Relaxed structures: CoNiGeSi

A uniaxial stress strained CoNiGeSi along [100]. Positive strain is tensile. Indices refer to the conventional cell of the ordered crystal (Pm). The atoms and the rest of the lattice relaxed, so that the only stress is the imposed one.

CoNiGeSi (Pm), relaxed in PBE (GPAW):
{"group": "Pm", "cell": {"a": 5.277, "b": 3.287, "c": 5.88, "beta": 90.16}, "sites": [["Co", "1a", 0.502, 0, 0.9412], ["Co", "1b", 0.9941, 0.5, 0.4473], ["Ge", "1b", 0.3161, 0.5, 0.1725], ["Ge", "1b", 0.8116, 0.5, 0.8256], ["Ni", "1a", 0.0033, 0, 0.0604], ["Ni", "1b", 0.492, 0.5, 0.554], ["Si", "1a", 0.1876, 0, 0.671], ["Si", "1a", 0.6933, 0, 0.3279]]}

CoNiGeSi (Pm), relaxed in PBEsol (VASP):
{"group": "Pm", "cell": {"a": 5.235, "b": 3.234, "c": 5.803, "beta": 90.14}, "sites": [["Co", "1a", 0.5026, 0, 0.94], ["Co", "1b", 0.9937, 0.5, 0.4463], ["Ge", "1b", 0.316, 0.5, 0.1725], ["Ge", "1b", 0.8111, 0.5, 0.8257], ["Ni", "1a", 0.0041, 0, 0.0613], ["Ni", "1b", 0.4913, 0.5, 0.5549], ["Si", "1a", 0.1876, 0, 0.671], ["Si", "1a", 0.6937, 0, 0.3282]]}

CoNiGeSi (Pm), relaxed in RPBE (SIESTA):
{"group": "Pm", "cell": {"a": 5.375, "b": 3.278, "c": 5.956, "beta": 90.22}, "sites": [["Co", "1a", 0.5012, 0, 0.9386], ["Co", "1b", 0.9939, 0.5, 0.4465], ["Ge", "1b", 0.3184, 0.5, 0.1743], ["Ge", "1b", 0.8135, 0.5, 0.8235], ["Ni", "1a", 0.0029, 0, 0.0631], ["Ni", "1b", 0.4915, 0.5, 0.5548], ["Si", "1a", 0.1863, 0, 0.6729], ["Si", "1a", 0.6923, 0, 0.3264]]}

CoNiGeSi (Pm), -0.8% uniaxial strain along [100], relaxed in PBE (GPAW):
{"group": "Pm", "cell": {"a": 5.235, "b": 3.317, "c": 5.872, "beta": 90.16}, "sites": [["Co", "1a", 0.5025, 0, 0.9418], ["Co", "1b", 0.9936, 0.5, 0.4479], ["Ge", "1b", 0.3163, 0.5, 0.1712], ["Ge", "1b", 0.8119, 0.5, 0.8269], ["Ni", "1a", 0.0037, 0, 0.0598], ["Ni", "1b", 0.4915, 0.5, 0.5535], ["Si", "1a", 0.1874, 0, 0.6697], ["Si", "1a", 0.6931, 0, 0.3292]]}

CoNiGeSi (Pm), -0.8% uniaxial strain along [100], relaxed in PBEsol (VASP):
{"group": "Pm", "cell": {"a": 5.193, "b": 3.261, "c": 5.797, "beta": 90.14}, "sites": [["Co", "1a", 0.503, 0, 0.9406], ["Co", "1b", 0.9932, 0.5, 0.4467], ["Ge", "1b", 0.3162, 0.5, 0.1713], ["Ge", "1b", 0.8113, 0.5, 0.8269], ["Ni", "1a", 0.0045, 0, 0.0608], ["Ni", "1b", 0.4909, 0.5, 0.5545], ["Si", "1a", 0.1873, 0, 0.6697], ["Si", "1a", 0.6935, 0, 0.3294]]}

CoNiGeSi (Pm), -0.8% uniaxial strain along [100], relaxed in RPBE (SIESTA):
{"group": "Pm", "cell": {"a": 5.333, "b": 3.302, "c": 5.951, "beta": 90.16}, "sites": [["Co", "1a", 0.5016, 0, 0.939], ["Co", "1b", 0.9933, 0.5, 0.4467], ["Ge", "1b", 0.3188, 0.5, 0.1732], ["Ge", "1b", 0.8137, 0.5, 0.8248], ["Ni", "1a", 0.0035, 0, 0.0626], ["Ni", "1b", 0.4913, 0.5, 0.5545], ["Si", "1a", 0.1859, 0, 0.6716], ["Si", "1a", 0.692, 0, 0.3275]]}

CoNiGeSi (Pm), -1.6% uniaxial strain along [100], relaxed in PBE (GPAW):
{"group": "Pm", "cell": {"a": 5.193, "b": 3.344, "c": 5.87, "beta": 90.16}, "sites": [["Co", "1a", 0.5029, 0, 0.9426], ["Co", "1b", 0.9931, 0.5, 0.4485], ["Ge", "1b", 0.3164, 0.5, 0.1701], ["Ge", "1b", 0.812, 0.5, 0.828], ["Ni", "1a", 0.004, 0, 0.059], ["Ni", "1b", 0.4912, 0.5, 0.5529], ["Si", "1a", 0.1873, 0, 0.6685], ["Si", "1a", 0.6931, 0, 0.3303]]}

CoNiGeSi (Pm), -1.6% uniaxial strain along [100], relaxed in PBEsol (VASP):
{"group": "Pm", "cell": {"a": 5.151, "b": 3.292, "c": 5.788, "beta": 90.15}, "sites": [["Co", "1a", 0.5035, 0, 0.9413], ["Co", "1b", 0.9927, 0.5, 0.4473], ["Ge", "1b", 0.3164, 0.5, 0.1699], ["Ge", "1b", 0.8116, 0.5, 0.8282], ["Ni", "1a", 0.0049, 0, 0.0602], ["Ni", "1b", 0.4905, 0.5, 0.554], ["Si", "1a", 0.1871, 0, 0.6683], ["Si", "1a", 0.6933, 0, 0.3308]]}

CoNiGeSi (Pm), -1.6% uniaxial strain along [100], relaxed in RPBE (SIESTA):
{"group": "Pm", "cell": {"a": 5.29, "b": 3.332, "c": 5.943, "beta": 90.21}, "sites": [["Co", "1a", 0.5023, 0, 0.9398], ["Co", "1b", 0.9931, 0.5, 0.4472], ["Ge", "1b", 0.3187, 0.5, 0.1717], ["Ge", "1b", 0.8142, 0.5, 0.8259], ["Ni", "1a", 0.0036, 0, 0.0622], ["Ni", "1b", 0.4907, 0.5, 0.554], ["Si", "1a", 0.1858, 0, 0.6704], ["Si", "1a", 0.6917, 0, 0.3288]]}

CoNiGeSi (Pm), -2.4% uniaxial strain along [100], relaxed in PBE (GPAW):
{"group": "Pm", "cell": {"a": 5.15, "b": 3.371, "c": 5.866, "beta": 90.16}, "sites": [["Co", "1a", 0.5033, 0, 0.9435], ["Co", "1b", 0.9926, 0.5, 0.4491], ["Ge", "1b", 0.3165, 0.5, 0.169], ["Ge", "1b", 0.812, 0.5, 0.8291], ["Ni", "1a", 0.0044, 0, 0.0582], ["Ni", "1b", 0.4907, 0.5, 0.5522], ["Si", "1a", 0.1872, 0, 0.6673], ["Si", "1a", 0.6931, 0, 0.3315]]}

CoNiGeSi (Pm), -2.4% uniaxial strain along [100], relaxed in PBEsol (VASP):
{"group": "Pm", "cell": {"a": 5.109, "b": 3.319, "c": 5.784, "beta": 90.15}, "sites": [["Co", "1a", 0.5039, 0, 0.942], ["Co", "1b", 0.9922, 0.5, 0.4479], ["Ge", "1b", 0.3166, 0.5, 0.1687], ["Ge", "1b", 0.8117, 0.5, 0.8294], ["Ni", "1a", 0.0052, 0, 0.0595], ["Ni", "1b", 0.4901, 0.5, 0.5534], ["Si", "1a", 0.187, 0, 0.6671], ["Si", "1a", 0.6932, 0, 0.332]]}

CoNiGeSi (Pm), -2.4% uniaxial strain along [100], relaxed in RPBE (SIESTA):
{"group": "Pm", "cell": {"a": 5.247, "b": 3.351, "c": 5.946, "beta": 90.2}, "sites": [["Co", "1a", 0.5024, 0, 0.9405], ["Co", "1b", 0.9925, 0.5, 0.4479], ["Ge", "1b", 0.3192, 0.5, 0.1711], ["Ge", "1b", 0.8141, 0.5, 0.8267], ["Ni", "1a", 0.004, 0, 0.0614], ["Ni", "1b", 0.4903, 0.5, 0.5532], ["Si", "1a", 0.1855, 0, 0.6695], ["Si", "1a", 0.6918, 0, 0.3296]]}

CoNiGeSi (Pm), -2.4% uniaxial strain along [100], other dimensions held, relaxed in PBE (GPAW):
{"group": "Pm", "cell": {"a": 5.15, "b": 3.288, "c": 5.879, "beta": 90.16}, "sites": [["Co", "1a", 0.5029, 0, 0.9422], ["Co", "1b", 0.9929, 0.5, 0.448], ["Ge", "1b", 0.3171, 0.5, 0.172], ["Ge", "1b", 0.8126, 0.5, 0.8262], ["Ni", "1a", 0.004, 0, 0.0593], ["Ni", "1b", 0.491, 0.5, 0.5532], ["Si", "1a", 0.1869, 0, 0.6701], ["Si", "1a", 0.6927, 0, 0.3289]]}

CoNiGeSi (Pm), -2.4% uniaxial strain along [100], other dimensions held, relaxed in PBEsol (VASP):
{"group": "Pm", "cell": {"a": 5.109, "b": 3.234, "c": 5.803, "beta": 90.14}, "sites": [["Co", "1a", 0.5033, 0, 0.9409], ["Co", "1b", 0.9926, 0.5, 0.4469], ["Ge", "1b", 0.317, 0.5, 0.172], ["Ge", "1b", 0.8121, 0.5, 0.8263], ["Ni", "1a", 0.0047, 0, 0.0604], ["Ni", "1b", 0.4905, 0.5, 0.5542], ["Si", "1a", 0.1868, 0, 0.6701], ["Si", "1a", 0.693, 0, 0.3292]]}

CoNiGeSi (Pm), -2.4% uniaxial strain along [100], other dimensions held, relaxed in RPBE (SIESTA):
{"group": "Pm", "cell": {"a": 5.247, "b": 3.277, "c": 5.957, "beta": 90.21}, "sites": [["Co", "1a", 0.5021, 0, 0.9396], ["Co", "1b", 0.9928, 0.5, 0.447], ["Ge", "1b", 0.3191, 0.5, 0.1739], ["Ge", "1b", 0.8148, 0.5, 0.8243], ["Ni", "1a", 0.0036, 0, 0.0621], ["Ni", "1b", 0.4903, 0.5, 0.5541], ["Si", "1a", 0.1855, 0, 0.6718], ["Si", "1a", 0.6916, 0, 0.3272]]}
